Crystal record: Fe2Co2Al2O9 (Pbam)

The starting structure is that of Bi2Al4O9 (Pbam), with Bi replaced by Fe, and the Al on one of its sites replaced by Co.

VASP relaxed the atoms and the lattice in PBE+U, with PBE PAW potentials (O, Al, Fe_pv, Co), a 520 eV cutoff, Gaussian smearing of 0.05 eV, U = 5.3 eV on Fe d, U = 3.32 eV on Co d and 3×3×4 k-points along the computed cell's own vectors. r2SCAN was run once at that geometry, with no U, from the same starting spins. The spins are collinear and spin–orbit coupling is left out, so no moment has an orbital part. An atom's moment is the part within a sphere round it, so the atoms' moments needn't add up to the cell's. In a test, such moments on V to Ni lay typically 0.2 to 0.4 μB from measured ordered moments. In a test, a search of spin orders like the one below ended with antiparallel spins for three in four known antiferromagnets, and with parallel ones for seven in eight ferromagnets.

Computing times, on virtual CPUs of a shared Intel Xeon server
Method | k-points | Work | Runs | Total CPU time
PBE+U (VASP) | 3×3×4 | 1 cell of 30 atoms, relaxed | 18 | 16 h
r2SCAN (VASP) | 3×3×4 | 1 cell of 30 atoms, fixed geometry | 1 | 87 min
A total includes any relaxation, mostly from another method's geometry, and further runs for band edges, spin states, other properties or references, whose cells and meshes can differ.

The PBE+U formation energy is against the pure elements, each relaxed by the same method but with no U on Fe or Co. It includes the fitted corrections of Wang et al. (2021) that the Materials Project uses: −0.687 eV for each O, −2.256 eV for each Fe and −1.638 eV for each Co. In a test on known compounds, such values lay typically 0.05 eV per atom from measured enthalpies, and over 0.18 in one case of ten. It doesn't show whether the crystal is stable against other compounds.

The crystal is orthorhombic (Pbam). Its 30-atom cell in fractional coordinates:
a, b, c = 7.696, 7.781, 5.968 Å; α, β, γ = 90°, 90°, 90°
O 0.3417 0.9409 0
O 0.6583 0.0591 0
O 0.8417 0.5591 0
O 0.1583 0.4409 0
O 0.364 0.9168 0.5
O 0.636 0.0832 0.5
O 0.864 0.5832 0.5
O 0.136 0.4168 0.5
O 0.8835 0.2845 0.2507
O 0.1165 0.7155 0.2507
O 0.3835 0.2155 0.7493
O 0.6165 0.7845 0.7493
O 0 0 0.5
O 0.5 0.5 0.5
O 0.3835 0.2155 0.2507
O 0.6165 0.7845 0.2507
O 0.8835 0.2845 0.7493
O 0.1165 0.7155 0.7493
Al 0.1466 0.8394 0.5
Al 0.8534 0.1606 0.5
Al 0.6466 0.6606 0.5
Al 0.3534 0.3394 0.5
Fe 0.258 0.7048 0
Fe 0.742 0.2952 0
Fe 0.758 0.7952 0
Fe 0.242 0.2048 0
Co 0 0.5 0.2573
Co 0.5 0 0.7427
Co 0 0.5 0.7427
Co 0.5 0 0.2573

Spin moments in μB, in the same order of atoms:
PBE+U: 0.04 0.04 −0.04 −0.04 0.00 0.00 0.00 0.00 0.16 0.16 −0.16 −0.16 0.01 −0.01 −0.16 −0.16 0.16 0.16 0.01 0.01 −0.01 −0.01 4.20 4.20 −4.20 −4.20 −0.01 0.01 −0.01 0.01
r2SCAN: 0.06 0.06 −0.06 −0.06 0.01 0.01 −0.01 −0.01 0.20 0.20 −0.20 −0.20 0.02 −0.02 −0.20 −0.20 0.20 0.20 0.01 0.01 −0.01 −0.01 3.99 3.99 −3.99 −3.99 0.01 −0.01 0.01 −0.01

Net spin moment of the 30-atom cell: PBE+U gives 0.00 μB, r2SCAN gives 0.00 μB
Formation energy: PBE+U gives −1.954 eV/atom
Volume: PBE+U gives 11.91 Å³ per atom

In PBE+U the state given has antiparallel spins that cancel, and a gap at the computed k-points. Its spins started with sizes of 5 μB on Fe. The crystal was first relaxed from a start with parallel spins, and two other patterns of signs were then tried at that geometry. The lower lay 34 meV per atom of Fe below the first state, so it was relaxed in its turn and is the one given. The first had parallel spins, with a net moment of 20.00 μB for this cell. An order that wasn't tried may lie lower. The same was done from high starting moments on Co, which ended 18 meV per atom higher, with up to 3.1 μB on Co. The relaxation kept the symmetry of the atoms and their starting spins. Any distortions of under 0.02 Å were then averaged out.